Relaxed structures: SrCaMn2Bi4

In SrCaMn2Bi4, every Mn atom was replaced by Cr, Fe, Cu or Re. Each began in the structure of SrCaMn2Bi4, and the atoms and the lattice relaxed within its symmetry.

SrCaMn2Bi4 (P4mm), spin-polarized, not the ground state, relaxed in PBE (GPAW):
{"group": "P4mm", "cell": {"a": 4.591, "c": 10.945}, "sites": [["Bi", "1a", 0, 0, 0.1426], ["Bi", "1b", 0.5, 0.5, 0.8412], ["Bi", "2c", 0, 0.5, 0.5119], ["Ca", "1a", 0, 0, 0.7479], ["Mn", "2c", 0, 0.5, 0.992], ["Sr", "1b", 0.5, 0.5, 0.2605]]}

SrCaRe2Bi4 (P4mm), held on the lattice of SrCaMn2Bi4, relaxed in PBE (GPAW):
{"group": "P4mm", "cell": {"a": 4.59, "c": 10.946}, "sites": [["Bi", "1a", 0, 0, 0.1405], ["Bi", "1b", 0.5, 0.5, 0.8425], ["Bi", "2c", 0, 0.5, 0.511], ["Ca", "1a", 0, 0, 0.7601], ["Re", "2c", 0, 0.5, 0.9924], ["Sr", "1b", 0.5, 0.5, 0.2501]]}
